Relaxed structures: PdSe2

Films of PdSe2 with (100) faces were cut to different thicknesses. Each has the bulk's composition, and bare surfaces. The in-plane lattice was held at the bulk's, and all atoms relaxed.

PdSe2 (Pbca), relaxed in PBE:
{"group": "Pbca", "cell": {"a": 6.226, "b": 6.289, "c": 6.29}, "sites": [["Pd", "4a", 0, 0, 0], ["Se", "8c", 0.1127, 0.1121, 0.6118]]}

The (100) surface of PdSe2 (Pbca), 6.3 Å film, relaxed in PBE:
12
Lattice="6.2835 0 0 0 6.2842 0 0 0 17.5667" pbc="T T F"
Se 5.504 2.362 6.373
Se 3.921 5.504 6.373
Pd 6.266 0.012 7.02
Pd 3.159 3.154 7.02
Se 2.394 0.768 7.523
Se 0.748 3.91 7.523
Se 5.535 0.768 10.044
Se 3.89 3.91 10.044
Pd 3.124 0.012 10.547
Pd 0.018 3.154 10.547
Se 2.362 2.362 11.194
Se 0.78 5.504 11.194

The (100) surface of PdSe2 (Pbca), 9.5 Å film, relaxed in PBE:
18
Lattice="6.2835 0 0 0 6.2842 0 0 0 20.7171" pbc="T T F"
Se 5.527 2.26 6.44
Se 3.898 5.402 6.44
Pd 3.186 3.043 7.181
Pd 6.239 6.185 7.181
Se 2.44 0.609 7.69
Se 0.702 3.751 7.69
Se 5.566 0.712 9.711
Se 3.859 3.854 9.711
Pd 3.142 0 10.359
Pd 0 3.142 10.359
Se 2.425 2.43 11.006
Se 0.717 5.572 11.006
Se 5.582 2.533 13.027
Se 3.843 5.675 13.027
Pd 0.044 0.099 13.536
Pd 3.098 3.241 13.536
Se 2.385 0.883 14.277
Se 0.756 4.025 14.277

The (100) surface of PdSe2 (Pbca), 12.6 Å film, relaxed in PBE:
24
Lattice="6.2835 0 0 0 6.2842 0 0 0 23.8674" pbc="T T F"
Se 5.52 2.307 6.425
Se 3.905 5.449 6.425
Pd 3.188 3.09 7.175
Pd 6.237 6.232 7.175
Se 2.434 0.665 7.669
Se 0.708 3.807 7.669
Se 5.585 0.781 9.689
Se 3.84 3.923 9.689
Pd 3.143 0.075 10.332
Pd 6.282 3.217 10.332
Se 2.434 2.508 11.037
Se 0.708 5.65 11.037
Se 5.575 2.508 12.831
Se 3.85 5.65 12.831
Pd 0.002 0.075 13.535
Pd 3.14 3.217 13.535
Se 2.443 0.781 14.178
Se 0.698 3.923 14.178
Se 5.576 0.665 16.199
Se 3.849 3.807 16.199
Pd 0.047 3.09 16.692
Pd 3.095 6.232 16.692
Se 2.379 2.307 17.442
Se 0.763 5.449 17.442

The (100) surface of PdSe2 (Pbca), 15.8 Å film, relaxed in PBE:
30
Lattice="6.2835 0 0 0 6.2842 0 0 0 27.0177" pbc="T T F"
Se 5.52 2.231 6.443
Se 3.905 5.373 6.443
Pd 3.192 3.017 7.206
Pd 6.234 6.159 7.206
Se 2.439 0.589 7.691
Se 0.703 3.731 7.691
Se 5.578 0.726 9.693
Se 3.847 3.868 9.693
Pd 3.139 0.026 10.335
Pd 0.003 3.168 10.335
Se 2.432 2.456 11.034
Se 0.71 5.598 11.034
Se 5.592 2.439 12.801
Se 3.834 5.581 12.801
Pd 0 0 13.509
Pd 3.142 3.142 13.509
Se 2.45 0.703 14.217
Se 0.692 3.845 14.217
Se 5.574 0.686 15.983
Se 3.851 3.828 15.983
Pd 6.281 3.116 16.683
Pd 3.145 6.259 16.683
Se 2.436 2.416 17.325
Se 0.705 5.558 17.325
Se 5.581 2.553 19.326
Se 3.845 5.695 19.326
Pd 0.05 0.126 19.812
Pd 3.092 3.268 19.812
Se 2.378 0.911 20.575
Se 0.764 4.054 20.575
